Relaxed structures from a DFT study of Sr on Si's site in GeSi (F-43m)

They can include metastable forms and reference structures, such as a clean host or a free molecule. Learned potentials proposed many of the starting structures, and made any amorphous part.

A periodic cell (Ge64Si63Sr, charge -2), relaxed in r2SCAN:
128
Lattice="-11.0936 0 11.0936 0 11.0936 11.0936 -11.0936 11.0936 0" pbc="T T T"
Ge -11.035 11.086 0.092
Ge -5.542 2.773 2.769
Ge -11.098 8.327 2.774
Ge -11.131 13.793 2.823
Si -6.933 6.953 4.145
Si -9.694 9.756 4.106
Si -4.159 4.175 4.151
Si -12.509 12.489 4.179
Ge -8.314 2.778 5.541
Ge -2.775 2.776 5.54
Ge -5.55 5.557 5.53
Ge -8.332 8.376 5.488
Ge -11.101 11.086 5.533
Si -6.923 4.173 6.924
Si -4.154 6.947 6.92
Si -9.721 7.016 6.858
Si -12.481 9.705 6.932
Si -6.931 9.727 6.908
Si -15.219 12.461 6.89
Si -9.714 12.483 6.916
Si -12.485 15.267 6.929
Ge -8.332 5.652 8.219
Ge -2.773 5.551 8.321
Ge -11.1 8.32 8.318
Ge -5.54 8.346 8.302
Ge -13.866 11.084 8.314
Ge -8.324 11.098 8.305
Ge -16.595 13.826 8.261
Ge -11.096 13.867 8.309
Si -9.723 4.275 9.606
Si -12.477 6.921 9.711
Si -6.923 6.963 9.689
Si -15.258 9.707 9.707
Si -9.708 9.714 9.698
Si -4.146 9.725 9.693
Si -17.992 12.442 9.657
Si -12.483 12.484 9.697
Si -6.933 12.48 9.699
Si -15.267 15.264 9.693
Si -9.71 15.258 9.698
Si -12.479 18.039 9.7
Ge -7.426 3.667 10.197
Ge -13.828 2.753 11.103
Ge -11.112 5.527 11.124
Ge -5.48 5.634 11.111
Ge -19.41 8.333 11.088
Ge -13.865 8.318 11.085
Ge -8.318 8.33 11.086
Ge -2.744 8.355 11.095
Ge -16.655 11.066 11.108
Ge -11.096 11.095 11.088
Ge -5.541 11.096 11.089
Ge -13.871 13.874 11.077
Ge -8.317 13.871 11.086
Ge -11.094 16.644 11.088
Sr -20.324 13.233 11.89
Si -15.255 6.94 12.477
Si -9.705 6.937 12.473
Si -18.055 9.72 12.528
Si -12.484 9.712 12.476
Si -6.93 9.712 12.476
Si -15.265 12.489 12.462
Si -9.705 12.486 12.473
Si -4.151 12.479 12.48
Si -17.966 15.343 12.503
Si -12.484 15.259 12.471
Si -6.931 15.258 12.479
Si -9.709 18.039 12.473
Si -15.203 18.093 12.489
Si -12.464 20.819 12.466
Si -12.475 4.133 12.554
Ge -13.875 5.561 13.849
Ge -16.639 8.323 13.84
Ge -19.516 11.144 13.765
Ge -8.364 5.528 13.89
Ge -11.092 8.323 13.861
Ge -5.553 8.316 13.871
Ge -13.876 11.102 13.855
Ge -8.32 11.095 13.864
Ge -16.665 13.845 13.87
Ge -11.096 13.868 13.861
Ge -13.869 16.64 13.865
Ge -8.322 16.647 13.859
Ge -13.867 22.176 13.871
Si -12.481 6.938 15.249
Si -15.265 9.717 15.244
Si -18.074 12.412 15.209
Si -12.482 12.482 15.248
Si -15.264 15.246 15.241
Si -9.705 15.259 15.248
Si -18.039 18.012 15.248
Si -12.478 18.022 15.249
Si -9.707 9.711 15.252
Si -6.93 12.482 15.251
Si -20.877 15.232 15.257
Si -15.264 20.795 15.252
Ge -11.089 5.559 16.648
Ge -13.862 8.337 16.625
Ge -8.318 8.316 16.636
Ge -16.643 11.124 16.622
Ge -11.092 11.098 16.641
Ge -19.423 13.851 16.601
Ge -13.867 13.871 16.637
Ge -16.647 16.627 16.637
Ge -11.095 16.638 16.639
Ge -13.871 19.404 16.639
Ge -16.645 22.175 16.638
Si -12.479 9.713 18.03
Si -15.253 12.477 18.018
Si -9.697 12.484 18.029
Si -18.041 15.232 18.01
Si -12.47 15.244 18.036
Si -20.805 18.03 18.022
Si -15.256 18.016 18.026
Si -18.036 20.797 18.032
Ge -13.858 11.122 19.406
Ge -11.098 13.839 19.436
Ge -16.635 13.866 19.408
Ge -19.41 16.635 19.401
Ge -13.867 16.626 19.418
Ge -22.174 19.406 19.403
Ge -16.642 19.404 19.413
Ge -19.445 22.153 19.424
Si -12.444 12.401 20.844
Si -15.236 15.23 20.814
Si -18.033 18.023 20.803
Si -20.859 20.794 20.819
Ge -16.631 16.634 22.179

A periodic cell (Ge27Si26Sr), relaxed in r2SCAN:
54
Lattice="-8.3202 0 8.3202 0 8.3202 8.3202 -8.3202 8.3202 0" pbc="T T T"
Ge -2.775 2.777 0.058
Ge -5.524 5.537 0.061
Ge -5.536 2.767 2.826
Ge -2.796 5.543 2.761
Ge -8.262 5.516 2.889
Ge -11.099 8.366 2.908
Si -4.149 4.173 4.194
Si -6.884 7.002 4.179
Si -9.628 9.758 4.188
Ge -5.549 5.574 5.547
Ge -8.295 2.746 5.632
Ge -11.08 5.542 5.642
Ge -8.311 8.315 5.59
Ge -11.044 11.11 5.552
Ge -13.884 8.341 5.652
Si -4.172 6.966 6.941
Si -9.644 12.482 6.931
Si -6.914 4.227 6.98
Si -9.686 6.946 7.007
Si -12.406 9.74 6.992
Si -6.917 9.716 6.956
Ge -0.748 7.559 7.737
Ge -5.122 3.213 8.213
Ge -2.625 5.683 8.28
Ge -8.332 5.536 8.411
Ge -11.089 8.3 8.413
Ge -5.547 8.327 8.361
Ge -8.3 11.088 8.356
Sr -15.39 9.508 8.551
Si -9.681 4.117 9.809
Si -6.916 6.94 9.754
Si -12.532 6.978 9.814
Si -9.685 9.717 9.755
Si -4.151 9.696 9.761
Si -6.924 12.474 9.756
Si -12.315 12.627 9.85
Si -9.655 15.294 9.942
Ge -14.056 8.431 10.979
Ge -16.544 10.92 10.96
Ge -8.321 8.304 11.146
Ge -11.058 11.078 11.168
Ge -13.842 13.902 11.164
Si -12.587 9.678 12.393
Si -15.248 12.363 12.364
Si -9.731 6.909 12.496
Si -6.928 9.699 12.529
Si -9.685 12.477 12.578
Si -12.471 15.271 12.599
Ge -16.597 13.752 13.735
Ge -11.195 8.34 13.771
Ge -13.862 11.082 13.857
Si -9.854 9.686 15.212
Si -15.282 15.078 15.201
Si -12.496 12.455 15.29

A periodic cell (Ge64Si63Sr, charge +2), relaxed in r2SCAN:
128
Lattice="-11.0936 0 11.0936 0 11.0936 11.0936 -11.0936 11.0936 0" pbc="T T T"
Ge -8.3 8.318 0.027
Ge -2.849 5.618 2.777
Ge -11.063 8.316 2.795
Ge -0.303 3.125 3.162
Si -4.185 4.17 4.143
Si -6.951 6.955 4.139
Si -9.667 9.778 4.093
Si -12.508 12.448 4.213
Ge -5.565 5.568 5.524
Ge -13.864 8.328 5.543
Ge -8.339 8.358 5.501
Ge -2.806 2.811 5.561
Ge -0.028 5.596 5.567
Ge -11.068 11.079 5.552
Ge -8.297 13.85 5.553
Si -6.947 4.17 6.904
Si -4.173 6.943 6.916
Si -9.734 6.985 6.881
Si -12.486 9.718 6.93
Si -6.955 9.725 6.902
Si -15.259 12.474 6.925
Si -9.716 12.498 6.93
Si -12.481 15.263 6.938
Ge -8.314 5.621 8.239
Ge -2.884 11.079 8.206
Ge -5.531 2.811 8.283
Ge -2.784 5.565 8.306
Ge -16.644 8.329 8.322
Ge -11.101 8.33 8.315
Ge -5.569 8.336 8.289
Ge -13.868 11.105 8.318
Ge -8.329 11.102 8.306
Ge -11.097 13.875 8.32
Si -9.698 4.232 9.635
Si -12.489 6.939 9.696
Si -6.947 6.958 9.69
Si -15.257 9.718 9.7
Si -9.716 9.723 9.693
Si -4.193 9.717 9.686
Si -17.973 12.452 9.677
Si -12.482 12.492 9.702
Si -6.948 12.495 9.689
Si -15.246 15.263 9.702
Si -9.713 15.267 9.697
Si -12.482 18.028 9.701
Ge -0.486 10.574 10.617
Ge -7.917 3.145 10.779
Ge -11.089 5.564 11.096
Ge -5.521 5.599 11.061
Ge -13.871 8.33 11.083
Ge -8.33 8.34 11.08
Ge -2.809 8.312 11.06
Ge -16.636 11.081 11.117
Ge -11.098 11.101 11.086
Ge -5.568 11.105 11.076
Ge -13.865 13.876 11.086
Ge -8.33 13.875 11.081
Ge -2.793 13.86 11.091
Ge -11.1 16.643 11.085
Ge -5.556 16.641 11.085
Sr -10.304 1.799 11.848
Si -12.545 4.225 12.484
Si -15.302 6.983 12.451
Si -9.709 6.958 12.473
Si -12.491 9.722 12.468
Si -6.945 9.723 12.469
Si -18.093 9.779 12.516
Si -15.254 12.498 12.468
Si -9.716 12.495 12.467
Si -4.185 12.486 12.469
Si -17.953 15.324 12.543
Si -12.487 15.266 12.471
Si -6.95 15.264 12.467
Si -15.263 18.048 12.49
Si -9.718 18.028 12.467
Si -12.526 20.749 12.543
Ge -19.584 11.258 13.698
Ge -16.684 8.359 13.845
Ge -8.318 5.602 13.868
Ge -11.103 8.34 13.852
Ge -5.553 8.348 13.861
Ge -13.879 11.102 13.855
Ge -8.331 11.107 13.852
Ge -2.802 11.119 13.864
Ge -16.629 13.85 13.887
Ge -11.102 13.875 13.855
Ge -5.566 13.876 13.851
Ge -8.329 16.649 13.856
Ge -13.869 16.653 13.854
Si -12.491 6.957 15.235
Si -15.283 9.726 15.229
Si -9.714 9.723 15.239
Si -18.109 12.454 15.167
Si -12.495 12.495 15.235
Si -6.945 12.491 15.239
Si -15.255 15.276 15.246
Si -9.718 15.264 15.236
Si -12.486 18.035 15.248
Si -20.738 15.319 15.321
Si -18.015 18.063 15.263
Si -15.259 20.811 15.262
Ge -13.896 8.336 16.613
Ge -8.322 8.35 16.631
Ge -16.701 11.117 16.577
Ge -11.109 11.105 16.615
Ge -5.559 11.107 16.628
Ge -13.875 13.879 16.625
Ge -8.333 13.876 16.618
Ge -11.1 16.641 16.63
Ge -16.642 16.652 16.637
Si -15.328 12.509 17.948
Si -12.498 9.716 17.99
Si -9.715 12.486 17.998
Si -18.032 15.274 18.022
Si -12.493 15.266 18.021
Si -20.787 18.046 18.011
Si -15.259 18.044 18.021
Si -18.02 20.813 18.023
Ge -11.123 8.309 19.37
Ge -8.326 11.12 19.388
Ge -16.651 13.878 19.402
Ge -11.092 13.861 19.391
Ge -13.874 16.648 19.406
Ge -19.423 16.653 19.408
Si -12.601 12.461 20.678
Si -15.258 15.265 20.786
Si -18.032 18.036 20.794
Si -20.747 20.748 20.755

A periodic cell (Ge64Si63Sr, charge +2), relaxed in r2SCAN:
128
Lattice="-11.0936 0 11.0936 0 11.0936 11.0936 -11.0936 11.0936 0" pbc="T T T"
Ge -8.302 8.315 0.015
Ge -2.854 5.627 2.777
Ge -11.076 8.317 2.787
Ge -0.337 3.15 3.189
Si -4.183 4.173 4.145
Si -6.952 6.959 4.136
Si -9.679 9.771 4.094
Si -12.525 12.446 4.21
Ge -5.565 5.572 5.526
Ge -13.865 8.327 5.543
Ge -8.336 8.355 5.505
Ge -11.075 11.082 5.545
Ge -2.813 2.802 5.558
Si -6.945 4.169 6.907
Si -4.173 6.947 6.917
Si -9.732 6.978 6.887
Si -12.486 9.716 6.927
Si -6.956 9.728 6.902
Si -15.259 12.471 6.92
Si -9.718 12.497 6.925
Si -12.482 15.26 6.925
Ge -2.862 11.08 8.229
Ge -5.524 2.802 8.273
Ge -13.872 5.557 8.313
Ge -8.309 5.612 8.253
Ge -2.784 5.558 8.301
Ge -16.642 8.326 8.32
Ge -11.098 8.334 8.314
Ge -5.569 8.338 8.287
Ge -13.867 11.104 8.31
Ge -8.331 11.107 8.303
Ge -11.1 13.877 8.315
Si -9.703 4.225 9.653
Si -12.49 6.943 9.695
Si -6.946 6.961 9.694
Si -15.254 9.718 9.692
Si -9.718 9.727 9.693
Si -4.195 9.718 9.691
Si -17.971 12.445 9.654
Si -12.488 12.492 9.697
Si -6.952 12.496 9.69
Si -15.256 15.264 9.699
Si -9.716 15.268 9.694
Si -12.489 18.031 9.694
Ge -0.437 10.587 10.64
Ge -7.92 3.116 10.771
Ge -11.09 5.575 11.1
Ge -5.524 5.599 11.064
Ge -13.871 8.336 11.084
Ge -8.329 8.348 11.077
Ge -2.825 8.3 11.063
Ge -16.634 11.082 11.105
Ge -11.102 11.108 11.084
Ge -5.573 11.109 11.076
Ge -13.87 13.879 11.083
Ge -8.333 13.88 11.081
Ge -2.793 13.865 11.103
Ge -11.104 16.648 11.081
Ge -5.556 16.643 11.085
Sr -10.307 1.802 11.948
Si -15.304 6.986 12.448
Si -12.552 4.244 12.495
Si -9.712 6.973 12.474
Si -12.493 9.728 12.467
Si -6.944 9.722 12.473
Si -18.084 9.768 12.502
Si -15.261 12.499 12.465
Si -9.718 12.495 12.466
Si -4.195 12.489 12.473
Si -17.964 15.326 12.527
Si -12.491 15.268 12.468
Si -6.952 15.266 12.466
Si -15.265 18.038 12.496
Si -9.721 18.033 12.463
Si -12.541 20.743 12.527
Ge -19.532 11.221 13.728
Ge -16.678 8.357 13.843
Ge -8.324 5.602 13.857
Ge -11.108 8.349 13.856
Ge -5.556 8.344 13.859
Ge -13.882 11.108 13.853
Ge -8.334 11.11 13.851
Ge -2.812 11.114 13.857
Ge -16.634 13.862 13.882
Ge -11.104 13.881 13.851
Ge -5.571 13.884 13.857
Ge -13.87 16.652 13.86
Ge -8.332 16.655 13.853
Si -12.491 6.959 15.236
Si -15.281 9.725 15.228
Si -9.712 9.722 15.241
Si -18.088 12.461 15.185
Si -12.495 12.497 15.231
Si -6.945 12.485 15.24
Si -15.255 15.272 15.249
Si -9.719 15.266 15.232
Si -12.488 18.031 15.249
Si -20.739 15.325 15.316
Si -18.018 18.05 15.257
Si -15.261 20.801 15.258
Ge -13.893 8.337 16.613
Ge -8.324 8.342 16.626
Ge -16.683 11.109 16.591
Ge -11.11 11.109 16.61
Ge -5.557 11.105 16.626
Ge -19.392 13.856 16.643
Ge -13.872 13.88 16.627
Ge -8.329 13.884 16.612
Ge -11.099 16.644 16.63
Ge -16.642 16.651 16.636
Ge -11.119 5.593 16.653
Si -12.493 9.719 17.989
Si -15.311 12.509 17.965
Si -9.713 12.488 17.988
Si -18.028 15.269 18.023
Si -12.492 15.266 18.021
Si -20.785 18.037 18.008
Si -15.259 18.038 18.019
Si -18.017 20.799 18.014
Ge -11.12 8.3 19.358
Ge -8.324 11.115 19.365
Ge -16.649 13.878 19.406
Ge -11.085 13.862 19.39
Ge -19.421 16.65 19.403
Si -12.57 12.473 20.71
Si -20.739 20.742 20.731
Si -15.256 15.265 20.787
Si -18.031 18.028 20.787

A periodic cell (Ge27Si26Sr, charge +2), relaxed in r2SCAN:
54
Lattice="-8.3202 0 8.3202 0 8.3202 8.3202 -8.3202 8.3202 0" pbc="T T T"
Ge -2.842 5.541 2.748
Ge -8.314 5.484 2.835
Ge -0.177 2.93 3.067
Si -4.19 4.138 4.141
Si -6.938 6.996 4.083
Si -9.724 9.627 4.23
Ge -5.583 5.594 5.449
Ge -2.923 8.29 5.408
Ge -2.793 2.782 5.546
Ge -5.597 0.01 5.606
Ge -11.113 5.514 5.605
Ge -0.049 5.524 5.553
Ge -8.316 8.258 5.589
Ge -5.548 11.03 5.579
Si -6.941 4.225 6.864
Si -4.201 6.912 6.898
Si -9.723 6.901 6.976
Si -12.445 9.667 6.97
Si -6.954 9.674 6.959
Si -9.702 12.434 6.96
Ge -0.587 7.728 7.88
Ge -5.085 3.234 8.022
Ge -2.78 5.546 8.283
Ge -5.567 8.274 8.325
Ge -2.812 11.025 8.344
Ge -8.326 5.513 8.358
Ge -11.108 8.269 8.385
Ge -8.334 11.047 8.35
Ge -5.55 13.81 8.378
Sr -7.381 1.685 8.841
Si -9.739 4.117 9.715
Si -6.948 6.913 9.727
Si -9.725 9.681 9.731
Si -4.202 9.658 9.726
Si -6.964 12.439 9.731
Si -12.579 6.964 9.752
Si -9.754 15.185 9.847
Si -12.425 12.524 9.852
Ge -14.106 8.447 10.895
Ge -8.351 8.28 11.108
Ge -11.098 11.03 11.147
Ge -5.576 11.053 11.107
Ge -11.148 16.633 11.146
Ge -5.568 5.581 11.15
Si -12.644 9.653 12.357
Si -9.754 6.891 12.459
Si -6.961 9.668 12.484
Si -15.206 12.468 12.542
Si -9.739 12.455 12.53
Si -12.496 15.25 12.569
Ge -8.333 11.036 13.881
Si -9.876 9.635 15.138
Si -12.502 12.438 15.281
Si -15.247 15.173 15.287

A periodic cell (Ge27Si26Sr, charge +2), relaxed in r2SCAN:
54
Lattice="-8.3202 0 8.3202 0 8.3202 8.3202 -8.3202 8.3202 0" pbc="T T T"
Ge -5.522 5.51 0.07
Ge -2.79 5.538 2.746
Ge -5.534 2.743 2.801
Ge -8.268 5.497 2.854
Ge -11.118 8.325 2.856
Ge -8.367 11.161 2.983
Si -4.141 4.145 4.149
Si -6.898 7 4.122
Si -9.669 9.644 4.226
Ge -2.878 8.295 5.421
Ge -5.532 5.595 5.468
Ge -11.056 11.112 5.544
Ge -8.329 13.837 5.534
Ge -8.292 2.731 5.585
Ge -11.076 5.531 5.627
Ge -8.289 8.272 5.608
Ge -13.887 8.352 5.641
Ge -5.51 11.053 5.591
Si -6.901 4.246 6.889
Si -4.159 6.925 6.914
Si -9.692 6.919 7
Si -12.399 9.709 6.986
Si -6.912 9.685 6.966
Si -9.655 12.444 6.963
Ge -0.598 7.716 7.89
Ge -5.035 3.289 8.055
Ge -2.728 5.561 8.29
Ge -5.526 8.291 8.338
Ge -8.288 5.535 8.373
Ge -11.075 8.297 8.404
Ge -2.772 11.041 8.357
Ge -8.289 11.059 8.36
Sr -7.208 1.553 8.703
Si -9.668 4.102 9.72
Si -6.904 6.929 9.741
Si -9.678 9.698 9.748
Si -4.158 9.669 9.74
Si -6.923 12.448 9.746
Si -12.538 6.974 9.762
Si -12.368 12.556 9.882
Si -9.724 15.195 9.883
Ge -14.058 8.457 10.957
Ge -8.306 8.296 11.124
Ge -11.046 11.048 11.167
Ge -13.847 13.92 11.173
Si -12.588 9.678 12.386
Si -9.715 6.897 12.46
Si -6.921 9.685 12.503
Si -15.174 12.459 12.527
Si -9.693 12.474 12.555
Si -12.466 15.268 12.601
Si -9.846 9.649 15.155
Si -12.467 12.454 15.3
Si -15.24 15.163 15.286

A periodic cell (Ge64Si63Sr, charge -1, atomic moments summing to 0.5 μB), relaxed in r2SCAN:
128
Lattice="-11.0936 0 11.0936 0 11.0936 11.0936 -11.0936 11.0936 0" pbc="T T T"
Ge -5.546 2.768 2.777
Ge -11.09 8.334 2.77
Ge -5.589 8.349 2.773
Ge -0.624 3.313 3.401
Si -9.656 9.74 4.1
Si -4.148 4.152 4.16
Si -6.931 6.926 4.162
Si -12.511 12.36 4.188
Ge -5.545 5.528 5.548
Ge -8.32 8.347 5.505
Ge -2.773 8.317 5.545
Ge -13.866 13.82 5.545
Ge -8.296 13.821 5.541
Ge -11.057 11.039 5.552
Si -6.934 4.152 6.945
Si -4.16 6.926 6.933
Si -9.713 6.987 6.883
Si -12.483 9.695 6.938
Si -6.929 9.706 6.923
Si -15.256 12.464 6.931
Si -9.712 12.473 6.933
Si -12.48 15.246 6.918
Ge -8.333 5.61 8.257
Ge -11.097 8.312 8.323
Ge -5.548 8.317 8.32
Ge -13.87 11.082 8.317
Ge -8.318 11.085 8.315
Ge -16.641 13.822 8.319
Ge -11.098 13.861 8.317
Ge -5.546 13.861 8.32
Ge -13.869 16.618 8.317
Ge -8.321 16.64 8.323
Ge -11.095 19.443 8.363
Si -9.721 4.213 9.611
Si -12.486 6.915 9.701
Si -6.935 6.934 9.708
Si -15.248 9.693 9.705
Si -9.709 9.706 9.704
Si -4.151 9.705 9.7
Si -17.996 12.361 9.674
Si -12.484 12.475 9.703
Si -6.932 12.472 9.706
Si -15.268 15.246 9.706
Si -9.711 15.251 9.705
Si -12.485 18.019 9.702
Ge -7.708 3.297 10.483
Ge -11.091 5.537 11.096
Ge -19.417 8.334 11.096
Ge -13.863 8.31 11.091
Ge -8.319 8.321 11.092
Ge -16.634 11.038 11.129
Ge -11.094 11.09 11.093
Ge -5.54 11.085 11.091
Ge -2.765 13.82 11.072
Ge -13.87 13.861 11.089
Ge -8.318 13.861 11.09
Ge -11.094 16.638 11.093
Ge -5.55 16.639 11.095
Ge -16.576 16.707 11.108
Ge -13.824 19.443 11.091
Ge -22.055 11.202 11.226
Si -12.419 20.835 12.43
Si -12.577 4.215 12.465
Si -9.707 6.935 12.48
Si -15.305 6.988 12.475
Si -18.088 9.742 12.529
Si -12.482 9.706 12.478
Si -6.931 9.706 12.482
Si -15.254 12.472 12.475
Si -9.707 12.481 12.48
Si -4.16 12.473 12.486
Sr -20.807 13.608 12.489
Si -17.929 15.308 12.496
Si -12.482 15.251 12.476
Si -6.934 15.251 12.483
Si -9.709 18.033 12.478
Si -15.2 18.083 12.485
Ge -19.546 11.2 13.735
Ge -13.874 22.13 13.831
Ge -13.931 5.612 13.854
Ge -11.095 8.321 13.868
Ge -13.871 11.085 13.869
Ge -8.322 11.088 13.866
Ge -16.646 13.821 13.891
Ge -11.097 13.862 13.869
Ge -19.416 16.63 13.864
Ge -13.863 16.639 13.866
Ge -8.323 16.639 13.863
Ge -16.642 19.405 13.869
Si -18.064 12.388 15.216
Si -15.253 15.244 15.245
Si -12.471 18.029 15.245
Si -12.479 6.934 15.253
Si -15.263 9.706 15.258
Si -9.705 9.705 15.256
Si -12.48 12.472 15.255
Si -6.932 12.474 15.255
Si -9.704 15.251 15.253
Si -18.023 18.01 15.257
Si -15.26 20.787 15.255
Si -20.784 15.309 15.352
Ge -16.639 11.104 16.641
Ge -11.095 11.084 16.647
Ge -13.866 13.861 16.641
Ge -8.317 13.861 16.64
Ge -16.639 16.619 16.642
Ge -11.092 16.639 16.637
Ge -19.41 19.405 16.638
Ge -13.867 19.398 16.639
Ge -16.64 22.176 16.641
Ge -22.172 16.707 16.705
Si -12.487 9.706 18.036
Si -15.254 12.474 18.026
Si -9.701 12.473 18.027
Si -18.036 15.244 18.027
Si -12.469 15.243 18.028
Si -15.253 18.015 18.027
Si -18.024 20.788 18.021
Si -20.794 18.084 18.079
Ge -13.871 11.105 19.41
Ge -11.115 13.819 19.422
Ge -13.869 16.616 19.412
Ge -16.641 19.398 19.414
Ge -19.449 22.131 19.407
Si -12.444 12.386 20.837
Si -15.253 15.243 20.811
Si -18.036 18.028 20.809
Si -20.85 20.835 20.861

A periodic cell (Ge27Si26Sr, charge -1, atomic moments summing to 0.5 μB), relaxed in r2SCAN:
54
Lattice="-8.3202 0 8.3202 0 8.3202 8.3202 -8.3202 8.3202 0" pbc="T T T"
Ge -5.502 2.779 2.765
Ge -8.279 5.532 2.778
Ge -11.056 8.313 2.772
Ge -0.33 3.264 3.259
Si -6.83 6.956 4.093
Si -4.112 4.172 4.154
Si -9.703 9.694 4.235
Ge -8.269 2.772 5.53
Ge -11.028 5.523 5.527
Ge -5.548 5.532 5.513
Ge -8.242 8.275 5.529
Ge -13.768 8.352 5.549
Ge -11.081 11.103 5.599
Si -6.827 4.105 6.942
Si -9.658 6.926 6.929
Si -4.126 6.905 6.888
Si -6.893 9.708 6.917
Si -9.646 12.524 6.918
Si -12.473 9.761 6.993
Ge -0.701 7.542 7.563
Ge -13.797 5.548 8.325
Ge -8.239 5.519 8.282
Ge -11.067 8.311 8.304
Ge -5.503 8.291 8.285
Ge -8.286 11.092 8.299
Ge -11.152 13.769 8.32
Ge -13.996 10.912 8.417
Sr -16.402 9.575 9.553
Si -12.544 12.365 9.636
Si -9.711 4.229 9.674
Si -6.885 6.923 9.695
Si -12.487 7 9.728
Si -9.675 9.706 9.685
Si -4.132 9.697 9.69
Si -6.894 12.483 9.687
Si -9.773 15.136 9.714
Ge -14.005 8.419 10.884
Ge -13.777 13.851 11.043
Ge -11.1 5.599 11.064
Ge -8.275 8.317 11.068
Ge -11.101 11.063 11.06
Si -12.549 9.64 12.341
Si -9.677 12.438 12.441
Si -9.657 6.94 12.464
Si -6.881 9.695 12.469
Si -15.092 12.546 12.518
Si -12.428 15.25 12.485
Ge -11.153 8.324 13.75
Ge -13.795 11.041 13.837
Ge -16.528 13.927 13.885
Si -9.758 9.703 15.112
Si -12.441 12.482 15.232
Si -15.127 15.308 15.275
Ge -11.056 11.078 16.614

A periodic cell (Ge27Si26Sr, charge -1, atomic moments summing to 0.5 μB), relaxed in r2SCAN:
54
Lattice="-8.3202 0 8.3202 0 8.3202 8.3202 -8.3202 8.3202 0" pbc="T T T"
Ge -5.497 2.763 2.737
Ge -8.255 5.55 2.733
Ge -0.764 3.597 3.562
Si -4.123 4.157 4.143
Si -6.799 6.944 4.075
Si -9.829 9.689 4.292
Ge -8.247 2.754 5.521
Ge -5.536 5.518 5.509
Ge -8.239 8.29 5.482
Ge -11.221 11.049 5.673
Si -6.813 4.093 6.936
Si -9.642 6.915 6.88
Si -4.107 6.896 6.884
Si -6.892 9.694 6.897
Si -9.683 12.463 6.899
Si -12.59 9.685 7.041
Ge -8.229 5.513 8.249
Ge -11.052 8.289 8.266
Ge -5.495 8.288 8.268
Ge -8.281 11.079 8.284
Ge -11.061 13.82 8.302
Ge -14.017 10.943 8.475
Si -9.687 4.2 9.617
Si -12.471 12.401 9.604
Si -9.627 15.225 9.597
Si -12.441 6.933 9.664
Si -6.885 6.917 9.671
Si -9.667 9.684 9.659
Si -4.117 9.69 9.666
Si -6.882 12.473 9.661
Sr -16.111 9.914 10.326
Ge -11.084 5.565 11.04
Ge -13.796 8.323 10.957
Ge -11.057 11.071 11.042
Ge -13.779 13.831 11.007
Ge -11.019 16.613 11.018
Ge -8.277 8.304 11.056
Si -12.431 9.628 12.394
Si -6.876 9.685 12.44
Si -9.634 12.447 12.423
Si -15.131 12.456 12.424
Si -12.405 15.227 12.417
Si -9.668 6.937 12.45
Ge -11.06 8.321 13.833
Ge -13.791 11.02 13.81
Ge -16.586 13.824 13.81
Ge -11.022 13.832 13.811
Ge -13.796 16.606 13.812
Si -9.624 9.64 15.195
Si -12.409 12.438 15.2
Si -15.166 15.181 15.154
Ge -16.559 16.497 16.446
Ge -11.014 11.03 16.591
Ge -13.791 13.823 16.59

A periodic cell (Ge27Si26Sr, charge +1, atomic moments summing to 0.5 μB), relaxed in r2SCAN:
54
Lattice="-8.3202 0 8.3202 0 8.3202 8.3202 -8.3202 8.3202 0" pbc="T T T"
Ge -0.26 2.959 2.877
Ge -4.927 7.667 3.439
Si -4.197 4.221 4.091
Si -7.078 6.997 4.126
Si -9.806 9.728 4.133
Ge -2.818 2.856 5.508
Ge -5.547 5.668 5.461
Ge -8.398 8.394 5.536
Si -7.042 4.275 6.82
Si -9.78 6.984 6.889
Si -4.144 6.986 6.921
Si -12.524 9.716 6.853
Si -6.96 9.735 6.912
Si -9.713 12.521 6.905
Ge -5.329 3.174 7.885
Ge -8.365 5.62 8.276
Ge -2.711 5.638 8.302
Ge -11.136 8.384 8.294
Ge -5.562 8.352 8.291
Ge -8.337 11.131 8.29
Ge -16.424 8.468 8.508
Si -9.746 4.214 9.622
Si -12.499 6.937 9.631
Si -9.659 15.367 9.649
Si -6.962 6.975 9.665
Si -9.712 9.736 9.673
Si -4.185 9.751 9.673
Si -6.957 12.524 9.676
Si -12.449 12.569 9.664
Sr -14.429 9.928 10.251
Ge -11.098 5.598 11.044
Ge -5.593 5.571 11.045
Ge -2.816 8.332 11.035
Ge -8.379 13.892 11.038
Ge -8.343 8.342 11.07
Ge -11.103 11.105 11.06
Ge -5.579 11.128 11.053
Si -6.96 9.749 12.44
Si -12.523 15.281 12.433
Si -9.71 6.96 12.474
Si -15.287 12.511 12.465
Si -9.739 12.519 12.453
Si -12.337 9.717 12.623
Ge -5.613 8.325 13.818
Ge -13.884 11.108 13.848
Ge -8.361 11.101 13.832
Ge -11.144 13.895 13.824
Ge -8.31 5.601 13.874
Ge -10.945 8.365 13.989
Si -12.493 12.502 15.23
Si -15.311 15.332 15.279
Si -9.562 9.71 15.382
Ge -11.098 11.097 16.598
Ge -13.908 13.889 16.582
